Relaxed structures: Ca2OsInO6

One point defect at a time was put into Ca2OsInO6: O vacancy (next to 1 Ca, 1 In and 1 Os); O vacancy (next to 1 Os); Ca vacancy. The perfect cell has 40 atoms. Its lattice was held, and the atoms relaxed.

Ca2OsInO6 (P21/c), spin-polarized, not the ground state, relaxed in r2SCAN:
{"group": "P2_1/c", "cell": {"a": 5.475, "b": 5.693, "c": 9.563, "beta": 124.8}, "sites": [["Ca", "4e", 0.2646, 0.0584, 0.7487], ["In", "2a", 0, 0, 0], ["O", "4e", 0.1559, 0.0402, 0.2623], ["O", "4e", 0.2605, 0.6887, 0.0523], ["O", "4e", 0.376, 0.2128, 0.0588], ["Os", "2d", 0.5, 0, 0.5]]}

Ca2OsInO6 (P21/c), spin-polarized, not the ground state, relaxed in r2SCAN+rVV10:
{"group": "P2_1/c", "cell": {"a": 5.456, "b": 5.679, "c": 9.532, "beta": 124.81}, "sites": [["Ca", "4e", 0.2648, 0.0591, 0.7487], ["In", "2a", 0, 0, 0], ["O", "4e", 0.1549, 0.0403, 0.2621], ["O", "4e", 0.2598, 0.6882, 0.0525], ["O", "4e", 0.3768, 0.212, 0.0589], ["Os", "2d", 0.5, 0, 0.5]]}

A neutral O vacancy (next to 1 Ca, 1 In and 1 Os) in Ca2OsInO6 (P21/c), 40-atom cell, spin-polarized, not the ground state, relaxed in r2SCAN:
39
Lattice="5.475 5.6929 -0.0214 -5.475 5.6929 0.0214 -5.4275 0 7.8735" pbc="T T T"
Os -2.723 2.829 0.024
In 5.453 5.712 -0.02
O 1.163 1.745 0.43
O 1.679 4.451 0.419
O 1.115 7.494 0.398
O -3.729 4.497 0.454
Ca 2.61 5.983 1.815
O -2.182 2.617 1.884
Ca 0.067 3.2 1.906
O -2.097 8.319 1.862
O -0.561 5.48 2.046
Ca -2.815 6.004 2.038
Ca 0.207 8.912 2.045
O -6.094 5.513 2.093
O 1.633 4.651 3.487
O 1.037 7.328 3.515
O -4.484 7.396 3.471
O -3.944 4.674 3.597
Os 0.026 5.686 3.918
Os -5.497 5.787 3.942
In -2.707 8.572 3.898
In -2.387 2.32 4.094
O -1.574 6.784 4.317
O -0.983 4.057 4.388
O -6.53 4.187 4.46
Ca -5.512 2.529 5.84
Ca -2.664 5.289 5.75
O 0.617 5.902 5.792
O -4.92 6.029 5.799
O -3.275 3.032 5.988
Ca -8.113 5.298 5.995
Ca -5.417 8.33 6.035
O -3.221 8.764 5.986
O -7.16 6.924 7.36
O -1.742 6.868 7.396
O -6.546 3.891 7.484
O -6.612 9.658 7.461
Os -2.692 2.838 7.853
In -5.452 5.713 7.853

A neutral O vacancy (next to 1 Ca, 1 In and 1 Os) in Ca2OsInO6 (P21/c), 40-atom cell, spin-polarized, not the ground state, relaxed in PBEsol:
39
Lattice="5.4524 5.6846 -0.0201 -5.4524 5.6846 0.0201 -5.4034 0 7.8484" pbc="T T T"
Os -2.712 2.824 0.023
In 5.429 5.705 -0.018
O 1.162 1.741 0.448
O 1.675 4.439 0.444
O 1.101 7.493 0.404
O -3.7 4.494 0.468
Ca 2.591 5.987 1.808
O -2.062 8.293 1.848
O -2.161 2.603 1.876
Ca 0.064 3.202 1.895
O -0.575 5.46 2.042
Ca -2.806 6.008 2.034
Ca 0.219 8.906 2.038
O -6.088 5.493 2.093
O -4.478 7.391 3.444
O 1.64 4.661 3.475
O 1.021 7.321 3.494
O -3.927 4.678 3.579
Os 0.025 5.677 3.905
Os -5.47 5.778 3.928
In -2.693 8.564 3.879
In -2.366 2.287 4.097
O -1.577 6.765 4.308
O -0.969 4.05 4.392
O -6.495 4.188 4.468
Ca -2.644 5.27 5.726
Ca -5.497 2.514 5.817
O 0.631 5.909 5.77
O -4.878 6.034 5.774
O -3.28 3.037 5.973
Ca -8.078 5.281 5.974
Ca -5.395 8.312 6.021
O -3.217 8.76 5.97
O -7.132 6.92 7.303
O -1.749 6.852 7.359
O -6.586 9.644 7.421
O -6.507 3.871 7.454
Os -2.68 2.833 7.827
In -5.43 5.703 7.825

A neutral O vacancy (next to 1 Ca, 1 In and 1 Os) in Ca2OsInO6 (P21/c), 40-atom cell, spin-polarized, not the ground state, relaxed in r2SCAN+rVV10:
39
Lattice="5.4562 5.6791 -0.0221 -5.4562 5.6791 0.0221 -5.41 0 7.8484" pbc="T T T"
Os -2.715 2.824 0.025
In 5.433 5.698 -0.02
O 1.153 1.743 0.43
O 1.675 4.443 0.417
O 1.105 7.48 0.398
O -3.713 4.492 0.453
Ca 2.599 5.975 1.809
O -2.177 2.616 1.884
Ca 0.065 3.195 1.901
O -2.083 8.295 1.856
O -0.562 5.468 2.037
Ca -2.808 5.99 2.033
Ca 0.208 8.895 2.041
O -6.077 5.499 2.086
O 1.634 4.642 3.475
O 1.033 7.312 3.502
O -4.471 7.381 3.46
O -3.925 4.659 3.587
Os 0.025 5.671 3.905
Os -5.481 5.774 3.932
In -2.696 8.55 3.884
In -2.379 2.314 4.082
O -1.573 6.765 4.305
O -0.979 4.041 4.371
O -6.504 4.17 4.448
Ca -2.657 5.274 5.735
Ca -5.497 2.52 5.824
O 0.617 5.887 5.774
O -4.897 6.014 5.784
O -3.268 3.024 5.964
Ca -8.084 5.285 5.97
Ca -5.4 8.307 6.013
O -3.211 8.741 5.965
O -7.14 6.904 7.332
O -1.742 6.848 7.372
O -6.587 9.634 7.434
O -6.519 3.88 7.461
Os -2.684 2.83 7.828
In -5.435 5.7 7.828

A neutral O vacancy (next to 1 Os) in Ca2OsInO6 (P21/c), 40-atom cell, spin-polarized, not the ground state, relaxed in r2SCAN:
39
Lattice="5.475 5.6929 -0.0214 -5.475 5.6929 0.0214 -5.4275 0 7.8735" pbc="T T T"
Os -2.704 2.864 0.015
In -0.017 5.69 0.025
In -0.012 11.372 0.011
O 1.185 1.738 0.359
O -3.714 4.498 0.447
O 1.143 7.476 0.389
O 1.77 4.513 0.454
Ca 0.145 3.147 1.825
O -2.154 2.634 1.88
O -2.119 8.3 1.866
O -0.651 5.392 2.049
Ca -2.866 6.043 1.983
Ca 0.174 8.859 2.041
O -6.069 5.46 2.077
Ca 2.628 6.097 2.113
O 1.497 4.527 3.491
O -3.911 4.582 3.504
O 0.931 7.24 3.522
O -4.496 7.339 3.472
Os -0.078 5.621 3.911
Os -5.481 5.701 3.938
In -2.722 8.522 3.919
In -2.25 3.219 3.986
O -1.675 6.676 4.338
O -7.083 6.775 4.309
O -6.488 4.056 4.404
Ca -5.449 2.489 5.822
O 0.524 5.792 5.773
O -4.906 5.925 5.816
Ca -8.122 5.389 5.891
O -3.246 3.101 5.991
Ca -2.708 5.455 6.05
Ca -5.441 8.175 6.021
O -3.249 8.752 5.991
O -7.141 6.92 7.385
O -1.647 6.94 7.412
O -6.57 9.627 7.41
O -6.524 3.894 7.453
Os -8.136 8.552 7.862

A neutral O vacancy (next to 1 Os) in Ca2OsInO6 (P21/c), 40-atom cell, spin-polarized, not the ground state, relaxed in PBEsol:
39
Lattice="5.4524 5.6846 -0.0201 -5.4524 5.6846 0.0201 -5.4034 0 7.8484" pbc="T T T"
Os -2.69 2.861 0.015
In -0.018 5.684 0.032
In -0.012 11.354 0.011
O 1.181 1.738 0.374
O 1.133 7.477 0.396
O -3.685 4.495 0.463
O 1.777 4.512 0.468
Ca 0.15 3.149 1.817
O -2.13 2.613 1.871
O -2.089 8.279 1.856
O -0.674 5.364 2.049
Ca -2.865 6.045 1.986
Ca 0.184 8.859 2.035
O -6.061 5.437 2.072
Ca 2.618 6.095 2.119
O -4.492 7.334 3.45
O 1.488 4.522 3.466
O -3.894 4.576 3.484
O 0.904 7.224 3.494
Os -0.079 5.616 3.897
Os -5.46 5.692 3.926
In -2.708 8.51 3.907
In -2.21 3.233 3.976
O -1.682 6.648 4.331
O -7.068 6.753 4.292
O -6.45 4.046 4.409
O 0.542 5.793 5.749
Ca -5.429 2.478 5.81
O -4.874 5.926 5.795
Ca -8.076 5.374 5.874
O -3.248 3.101 5.976
Ca -2.697 5.434 6.038
Ca -5.416 8.154 6.004
O -3.247 8.758 5.976
O -7.113 6.913 7.341
O -6.485 3.881 7.423
O -1.64 6.935 7.364
O -6.54 9.612 7.362
Os -2.647 2.856 7.815

A neutral O vacancy (next to 1 Os) in Ca2OsInO6 (P21/c), 40-atom cell, spin-polarized, not the ground state, relaxed in r2SCAN+rVV10:
39
Lattice="5.4562 5.6791 -0.0221 -5.4562 5.6791 0.0221 -5.41 0 7.8484" pbc="T T T"
Os -2.694 2.857 0.015
In -0.017 5.677 0.024
In -0.013 11.343 0.014
O 1.176 1.735 0.356
O -3.697 4.492 0.448
O 1.135 7.46 0.391
O 1.768 4.506 0.453
Ca 0.144 3.142 1.818
O -2.144 2.628 1.878
O -2.106 8.279 1.861
O -0.652 5.379 2.04
Ca -2.857 6.032 1.976
Ca 0.175 8.838 2.036
O -6.056 5.444 2.071
Ca 2.614 6.086 2.104
O 1.496 4.517 3.478
O -3.894 4.572 3.493
O 0.93 7.228 3.516
O -4.485 7.327 3.459
Os -0.081 5.602 3.901
Os -5.464 5.688 3.927
In -2.712 8.502 3.906
In -2.245 3.211 3.973
O -1.674 6.659 4.325
O -7.063 6.763 4.301
O -6.464 4.045 4.395
Ca -5.432 2.477 5.804
O 0.522 5.773 5.758
O -4.886 5.912 5.8
Ca -8.096 5.374 5.872
O -3.237 3.093 5.966
Ca -2.697 5.438 6.029
Ca -5.427 8.156 5.991
O -3.241 8.731 5.97
O -6.497 3.882 7.426
O -7.121 6.899 7.36
O -1.644 6.92 7.389
O -6.544 9.6 7.384
Os -8.108 8.531 7.836

A neutral Ca vacancy in Ca2OsInO6 (P21/c), 40-atom cell, spin-polarized, not the ground state, relaxed in r2SCAN:
39
Lattice="5.475 5.6929 -0.0214 -5.475 5.6929 0.0214 -5.4275 0 7.8735" pbc="T T T"
In -0.019 0.028 0.017
Os -2.744 8.532 0.016
In -0.002 5.553 0.075
O 1.237 1.76 0.343
O 1.874 4.533 0.325
O 1.137 7.433 0.339
O -3.751 4.486 0.461
O -2.263 2.625 1.806
O -2.162 8.323 1.87
Ca 0.098 8.834 1.945
Ca -2.834 6.032 2.003
Ca 2.674 6.012 1.974
O -6.033 5.442 2.09
O -0.554 5.568 2.118
O -3.868 4.574 3.529
O 1.041 7.346 3.497
O 1.676 4.743 3.641
O -4.407 7.208 3.564
In -2.615 2.871 3.895
Os 0.023 5.703 3.931
In -2.809 8.569 3.889
Os -5.448 5.67 3.951
O -1.558 6.804 4.336
O -6.488 4.051 4.362
O -7.015 6.773 4.364
O -0.979 4.141 4.494
O -4.919 5.814 5.837
O 0.583 5.96 5.804
Ca -5.511 2.548 5.86
Ca -8.118 5.381 5.897
Ca -2.635 5.382 5.893
O -3.223 3.047 5.984
Ca -5.544 8.144 5.966
O -3.317 8.738 5.999
O -6.686 3.947 7.357
O -1.69 6.927 7.385
O -7.134 6.915 7.458
O -6.541 9.572 7.516
Os -2.705 8.539 7.856

A neutral Ca vacancy in Ca2OsInO6 (P21/c), 40-atom cell, spin-polarized, not the ground state, relaxed in PBEsol:
39
Lattice="5.4524 5.6846 -0.0201 -5.4524 5.6846 0.0201 -5.4034 0 7.8484" pbc="T T T"
In -0.019 0.033 0.019
Os -2.727 8.518 0.013
In -0.002 5.532 0.082
O 1.884 4.542 0.33
O 1.121 7.423 0.349
O 1.217 1.769 0.352
O -3.731 4.47 0.481
O -2.231 2.603 1.795
O -2.138 8.305 1.86
Ca 0.103 8.83 1.932
Ca -2.828 6.034 1.983
Ca 2.649 6.013 1.965
O -6.031 5.426 2.088
O -0.574 5.546 2.126
O -3.849 4.573 3.498
O -4.397 7.196 3.519
O 1.025 7.341 3.474
O 1.676 4.752 3.627
In -2.594 2.87 3.876
Os -5.422 5.659 3.935
Os 0.023 5.703 3.927
In -2.801 8.558 3.876
O -1.557 6.79 4.34
O -6.447 4.044 4.36
O -6.981 6.757 4.364
O -0.959 4.135 4.503
O -4.875 5.814 5.808
O 0.601 5.966 5.786
Ca -5.487 2.541 5.85
Ca -8.077 5.364 5.877
Ca -2.613 5.36 5.886
O -3.213 3.048 5.967
Ca -5.528 8.116 5.964
O -3.327 8.739 5.98
O -6.658 3.941 7.311
O -1.689 6.926 7.336
O -7.113 6.887 7.425
O -6.499 9.553 7.487
Os -2.698 8.524 7.827

A neutral Ca vacancy in Ca2OsInO6 (P21/c), 40-atom cell, spin-polarized, not the ground state, relaxed in r2SCAN+rVV10:
39
Lattice="5.4562 5.6791 -0.0221 -5.4562 5.6791 0.0221 -5.41 0 7.8484" pbc="T T T"
In -0.019 0.028 0.016
Os -2.736 8.512 0.018
In -0.001 5.538 0.076
O 1.22 1.767 0.349
O 1.874 4.528 0.326
O 1.132 7.415 0.346
O -3.733 4.479 0.462
O -2.235 2.622 1.8
O -2.15 8.301 1.867
Ca 0.097 8.817 1.939
Ca -2.824 6.021 1.997
Ca 2.662 6.005 1.968
O -6.018 5.428 2.082
O -0.558 5.545 2.11
O -3.849 4.568 3.518
O -4.404 7.202 3.549
O 1.036 7.332 3.481
O 1.675 4.733 3.626
In -2.604 2.866 3.88
Os -5.432 5.656 3.938
Os 0.023 5.688 3.918
In -2.802 8.547 3.877
O -6.463 4.036 4.348
O -1.56 6.784 4.321
O -7 6.753 4.353
O -0.971 4.125 4.486
Ca -5.492 2.539 5.841
O -4.901 5.801 5.821
O 0.585 5.947 5.786
Ca -8.09 5.364 5.88
Ca -2.626 5.365 5.871
Ca -5.529 8.121 5.945
O -3.215 3.039 5.963
O -3.313 8.717 5.978
O -6.658 3.936 7.326
O -7.117 6.892 7.437
O -1.688 6.906 7.356
O -6.514 9.545 7.492
Os -2.694 8.518 7.83
